Relaxed structures: NaBr

In NaBr, a fraction x of the Br atoms was replaced by Cl. Every composition used one cell of 8 atoms with 4 of these sites, and the atoms and the lattice relaxed.

NaBr (P42/mnm), relaxed in AM05 (Quantum ESPRESSO):
{"group": "P4_2/mnm", "cell": {"a": 7.991, "c": 4.78}, "sites": [["Br", "4g", 0.1859, 0.8141, 0], ["Na", "4f", 0.1755, 0.1755, 0]]}

NaBr (P42/mnm), relaxed in MS1 (VASP):
{"group": "P4_2/mnm", "cell": {"a": 7.66, "c": 4.901}, "sites": [["Br", "4g", 0.1915, 0.8085, 0], ["Na", "4f", 0.1815, 0.1815, 0]]}

NaBr (P42/mnm), relaxed in HSE06 (our DFT code):
{"group": "P4_2/mnm", "cell": {"a": 7.908, "c": 4.765}, "sites": [["Br", "4g", 0.1871, 0.8129, 0], ["Na", "4f", 0.1755, 0.1755, 0]]}

Na4Br3Cl (Amm2), relaxed in PBEsol (our DFT code) (doubtful: two programs disagree under PBEsol):
{"group": "Amm2", "cell": {"a": 4.694, "b": 11.019, "c": 10.779}, "sites": [["Br", "2a", 0, 0, 0.815], ["Br", "4e", 0.5, 0.1885, 0.4951], ["Cl", "2a", 0, 0, 0.1878], ["Na", "2b", 0.5, 0, 0.3119], ["Na", "2b", 0.5, 0, 0.6744], ["Na", "4d", 0, 0.1726, 0.0104]]}

Na4Br3Cl (Amm2), relaxed in HSE06 (our DFT code):
{"group": "Amm2", "cell": {"a": 4.684, "b": 11.157, "c": 10.919}, "sites": [["Br", "2a", 0, 0, 0.8157], ["Br", "4e", 0.5, 0.1877, 0.4956], ["Cl", "2a", 0, 0, 0.1866], ["Na", "2b", 0.5, 0, 0.3134], ["Na", "2b", 0.5, 0, 0.6733], ["Na", "4d", 0, 0.1714, 0.0098]]}

Na2BrCl (Cmmm), relaxed in AM05 (Quantum ESPRESSO):
{"group": "Cmmm", "cell": {"a": 10.787, "b": 11.251, "c": 4.622}, "sites": [["Br", "4i", 0, 0.1867, 0], ["Cl", "4h", 0.1826, 0.5, 0.5], ["Na", "4g", 0.1847, 0, 0], ["Na", "4j", 0, 0.3328, 0.5]]}

Na2BrCl (Cmmm), relaxed in MS1 (VASP):
{"group": "Cmmm", "cell": {"a": 10.422, "b": 11.078, "c": 4.612}, "sites": [["Br", "4i", 0, 0.19, 0], ["Cl", "4h", 0.1865, 0.5, 0.5], ["Na", "4g", 0.1834, 0, 0], ["Na", "4j", 0, 0.3315, 0.5]]}

Na2BrCl (Cmmm), relaxed in HSE06 (our DFT code):
{"group": "Cmmm", "cell": {"a": 10.651, "b": 11.142, "c": 4.61}, "sites": [["Br", "4i", 0, 0.1879, 0], ["Cl", "4h", 0.184, 0.5, 0.5], ["Na", "4g", 0.185, 0, 0], ["Na", "4j", 0, 0.3328, 0.5]]}

Na4BrCl3 (Amm2), unstable to distortion according to a learned potential, relaxed in r2SCAN (our DFT code) (doubtful: two programs disagree under PBEsol):
{"group": "Amm2", "cell": {"a": 4.615, "b": 10.378, "c": 10.651}, "sites": [["Br", "2a", 0, 0, 0.8108], ["Cl", "2a", 0, 0, 0.1915], ["Cl", "4e", 0.5, 0.1887, 0.4955], ["Na", "2b", 0.5, 0, 0.3199], ["Na", "2b", 0.5, 0, 0.6663], ["Na", "4d", 0, 0.1827, 0.0102]]}

Na4BrCl3 (Amm2), unstable to distortion according to a learned potential, relaxed in HSE06 (our DFT code):
{"group": "Amm2", "cell": {"a": 4.546, "b": 10.604, "c": 10.858}, "sites": [["Br", "2a", 0, 0, 0.814], ["Cl", "2a", 0, 0, 0.1879], ["Cl", "4e", 0.5, 0.1852, 0.4961], ["Na", "2b", 0.5, 0, 0.3219], ["Na", "2b", 0.5, 0, 0.665], ["Na", "4d", 0, 0.1807, 0.0094]]}

NaCl (P42/mnm), unstable to distortion according to a learned potential, relaxed in r2SCAN (our DFT code) (doubtful: two programs disagree under PBEsol):
{"group": "P4_2/mnm", "cell": {"a": 7.297, "c": 4.579}, "sites": [["Cl", "4g", 0.1899, 0.8101, 0], ["Na", "4f", 0.1791, 0.1791, 0]]}

NaCl (P42/mnm), unstable to distortion according to a learned potential, relaxed in PBEsol (our DFT code) (doubtful: two programs disagree under PBEsol):
{"group": "P4_2/mnm", "cell": {"a": 7.392, "c": 4.5}, "sites": [["Cl", "4g", 0.1864, 0.8136, 0], ["Na", "4f", 0.1778, 0.1778, 0]]}

NaCl (P42/mnm), unstable to distortion according to a learned potential, relaxed in AM05 (Quantum ESPRESSO):
{"group": "P4_2/mnm", "cell": {"a": 7.556, "c": 4.505}, "sites": [["Cl", "4g", 0.1846, 0.8154, 0], ["Na", "4f", 0.1765, 0.1765, 0]]}

NaCl (P42/mnm), unstable to distortion according to a learned potential, relaxed in MS1 (VASP):
{"group": "P4_2/mnm", "cell": {"a": 7.489, "c": 4.383}, "sites": [["Cl", "4g", 0.1809, 0.8191, 0], ["Na", "4f", 0.1804, 0.1804, 0]]}

NaCl (P42/mnm), unstable to distortion according to a learned potential, relaxed in HSE06 (our DFT code):
{"group": "P4_2/mnm", "cell": {"a": 7.474, "c": 4.488}, "sites": [["Cl", "4g", 0.1858, 0.8142, 0], ["Na", "4f", 0.1766, 0.1766, 0]]}
